Relaxed structures: C3N

The amount of S in C3N was varied, by putting it in place of one N atom in cells of 64, 32 and 16 atoms. In each cell the atoms and the lattice relaxed.

C3N (Cmmm), relaxed in rVV10:
{"group": "Cmmm", "cell": {"a": 4.279, "b": 7.403, "c": 6.316}, "sites": [["C", "4g", 0.1671, 0, 0], ["C", "8p", 0.1666, 0.3335, 0], ["N", "4j", 0, 0.4253, 0.5]]}

S substituting for N in C3N (Cmmm), 6.25% S, spin-polarized, relaxed in r2SCAN+D3(BJ):
{"group": "Fmm2", "cell": {"a": 12.743, "b": 17.008, "c": 14.726}, "sites": [["C", "16e", 0.2481, 0.0417, 0.5426], ["C", "16e", 0.2485, 0.0417, 0.7091], ["C", "16e", 0.2485, 0.0833, 0.6259], ["C", "16e", 0.249, 0.0834, 0.459], ["C", "16e", 0.2491, 0.1668, 0.6258], ["C", "16e", 0.2495, 0.0834, 0.7925], ["C", "16e", 0.2495, 0.2084, 0.5426], ["C", "16e", 0.2495, 0.1667, 0.4591], ["C", "16e", 0.2496, 0.2084, 0.7091], ["C", "16e", 0.2497, 0.0418, 0.3758], ["C", "16e", 0.2497, 0.1666, 0.7925], ["C", "16e", 0.2499, 0.2083, 0.3758], ["N", "4a", 0, 0, 0.0993], ["N", "4a", 0, 0, 0.1736], ["N", "4a", 0, 0, 0.6839], ["N", "8c", 0, 0.1022, 0.3802], ["N", "8c", 0, 0.1183, 0.9007], ["N", "8c", 0, 0.1423, 0.8317], ["N", "8c", 0, 0.1652, 0.3654], ["N", "8c", 0, 0.2163, 0.1388], ["N", "8c", 0, 0.2322, 0.5942], ["S", "4a", 0, 0, 0.5825]]}

S substituting for N in C3N (Cmmm), 6.25% S, spin-polarized, relaxed in rVV10:
{"group": "Fmm2", "cell": {"a": 12.579, "b": 17.107, "c": 14.809}, "sites": [["C", "16e", 0.2479, 0.0417, 0.5423], ["C", "16e", 0.2484, 0.0417, 0.7088], ["C", "16e", 0.2485, 0.0833, 0.6257], ["C", "16e", 0.249, 0.0834, 0.4588], ["C", "16e", 0.2492, 0.1668, 0.6256], ["C", "16e", 0.2495, 0.0834, 0.7923], ["C", "16e", 0.2495, 0.2084, 0.5423], ["C", "16e", 0.2496, 0.1667, 0.4588], ["C", "16e", 0.2497, 0.0418, 0.3755], ["C", "16e", 0.2497, 0.2084, 0.7089], ["C", "16e", 0.2497, 0.1666, 0.7923], ["C", "16e", 0.2499, 0.2083, 0.3756], ["N", "4a", 0, 0, 0.0973], ["N", "4a", 0, 0, 0.1719], ["N", "4a", 0, 0, 0.6825], ["N", "8c", 0, 0.1019, 0.3817], ["N", "8c", 0, 0.1179, 0.9021], ["N", "8c", 0, 0.141, 0.8323], ["N", "8c", 0, 0.1649, 0.3652], ["N", "8c", 0, 0.2167, 0.1391], ["N", "8c", 0, 0.2284, 0.5997], ["S", "4a", 0, 0, 0.5806]]}

S substituting for N in C3N (Cmmm), 12.5% S, spin-polarized, relaxed in r2SCAN+D3(BJ):
{"group": "Fmm2", "cell": {"a": 8.507, "b": 12.633, "c": 14.728}, "sites": [["C", "16e", 0.0833, 0.2494, 0.4162], ["C", "16e", 0.0834, 0.2489, 0.5826], ["C", "16e", 0.0837, 0.2498, 0.7495], ["C", "16e", 0.1664, 0.2496, 0.4994], ["C", "16e", 0.1668, 0.2499, 0.3326], ["C", "16e", 0.1668, 0.2497, 0.6663], ["N", "4a", 0, 0, 0.0391], ["N", "4a", 0, 0, 0.4436], ["N", "4a", 0, 0, 0.9648], ["N", "8d", 0.2025, 0, 0.2269], ["N", "8d", 0.2142, 0, 0.7836], ["S", "4a", 0, 0, 0.5451]]}

S substituting for N in C3N (Cmmm), 12.5% S, spin-polarized, relaxed in rVV10:
{"group": "Fmm2", "cell": {"a": 8.557, "b": 12.484, "c": 14.809}, "sites": [["C", "16e", 0.0834, 0.2492, 0.4159], ["C", "16e", 0.0834, 0.2486, 0.5823], ["C", "16e", 0.0836, 0.2496, 0.7492], ["C", "16e", 0.1665, 0.2495, 0.499], ["C", "16e", 0.1668, 0.2496, 0.666], ["C", "16e", 0.1668, 0.25, 0.3324], ["N", "4a", 0, 0, 0.0397], ["N", "4a", 0, 0, 0.444], ["N", "4a", 0, 0, 0.965], ["N", "8d", 0.2142, 0, 0.2233], ["N", "8d", 0.2269, 0, 0.7898], ["S", "4a", 0, 0, 0.546]]}

S substituting for N in C3N (Cmmm), 25% S, spin-polarized, relaxed in r2SCAN+D3(BJ):
{"group": "Imm2", "cell": {"a": 4.257, "b": 12.502, "c": 7.363}, "sites": [["C", "8e", 0.1668, 0.2498, 0.331], ["C", "8e", 0.1669, 0.2508, 0.664], ["C", "8e", 0.1669, 0.2499, 0.9973], ["N", "2a", 0, 0, 0.4507], ["N", "2a", 0, 0, 0.5993], ["N", "2b", 0, 0.5, 0.3892], ["S", "2b", 0, 0.5, 0.5916]]}

S substituting for N in C3N (Cmmm), 25% S, spin-polarized, relaxed in rVV10:
{"group": "Imm2", "cell": {"a": 4.282, "b": 12.377, "c": 7.406}, "sites": [["C", "8e", 0.1668, 0.2498, 0.669], ["C", "8e", 0.1669, 0.2498, 0.0028], ["C", "8e", 0.1669, 0.2511, 0.3361], ["N", "2a", 0, 0, 0.4007], ["N", "2a", 0, 0, 0.5501], ["N", "2b", 0, 0.5, 0.6107], ["S", "2b", 0, 0.5, 0.4074]]}
